Relaxed structures: HfSnGe3SiN8

In HfSnGe3SiN8, every Hf atom was replaced by Zr or Pb. Each began in the structure of HfSnGe3SiN8, and the atoms and the lattice relaxed within its symmetry.

HfSnGe3SiN8 (Pm), relaxed in optB88-vdW (CP2K):
{"group": "Pm", "cell": {"a": 8.048, "b": 3.204, "c": 8.242, "beta": 116.04}, "sites": [["Ge", "1a", 0.6065, 0, 0.7632], ["Ge", "1b", 0.4208, 0.5, 0.2573], ["Ge", "1b", 0.7581, 0.5, 0.156], ["Hf", "1a", 0.1571, 0, 0.4168], ["N", "1a", 0.3528, 0, 0.6804], ["N", "1a", 0.3567, 0, 0.33], ["N", "1a", 0.6861, 0, 0.0179], ["N", "1a", 0.9529, 0, 0.6201], ["N", "1b", 0.0071, 0.5, 0.301], ["N", "1b", 0.2827, 0.5, 0.0078], ["N", "1b", 0.6754, 0.5, 0.3361], ["N", "1b", 0.6944, 0.5, 0.6969], ["Si", "1b", 0.8217, 0.5, 0.5682], ["Sn", "1a", 0.2278, 0, 0.8483]]}

ZrSnGe3SiN8 (Pm), unstable to distortion according to a learned potential, relaxed in optB88-vdW (CP2K):
{"group": "Pm", "cell": {"a": 8.125, "b": 3.209, "c": 8.244, "beta": 116.09}, "sites": [["Ge", "1a", 0.6049, 0, 0.7628], ["Ge", "1b", 0.4246, 0.5, 0.2573], ["Ge", "1b", 0.7559, 0.5, 0.1552], ["N", "1a", 0.3534, 0, 0.682], ["N", "1a", 0.3619, 0, 0.3301], ["N", "1a", 0.6846, 0, 0.0177], ["N", "1a", 0.9516, 0, 0.6235], ["N", "1b", 0.003, 0.5, 0.2977], ["N", "1b", 0.2845, 0.5, 0.0079], ["N", "1b", 0.6771, 0.5, 0.3373], ["N", "1b", 0.692, 0.5, 0.6961], ["Si", "1b", 0.8214, 0.5, 0.5702], ["Sn", "1a", 0.227, 0, 0.8479], ["Zr", "1a", 0.158, 0, 0.4141]]}

SnPbGe3SiN8 (Pm), relaxed in optB88-vdW (CP2K):
{"group": "Pm", "cell": {"a": 8.136, "b": 3.219, "c": 8.303, "beta": 117.22}, "sites": [["Ge", "1a", 0.751, 0, 0.5915], ["Ge", "1b", 0.1485, 0.5, 0.7476], ["Ge", "1b", 0.2715, 0.5, 0.4436], ["N", "1a", 0.0111, 0, 0.6579], ["N", "1a", 0.3629, 0, 0.4016], ["N", "1a", 0.6451, 0, 0.9498], ["N", "1a", 0.6818, 0, 0.3423], ["N", "1b", 0.02, 0.5, 0.2876], ["N", "1b", 0.2244, 0.5, 0.9943], ["N", "1b", 0.3464, 0.5, 0.6919], ["N", "1b", 0.7012, 0.5, 0.688], ["Pb", "1a", 0.3924, 0, 0.1516], ["Si", "1b", 0.587, 0.5, 0.825], ["Sn", "1a", 0.8566, 0, 0.2272]]}
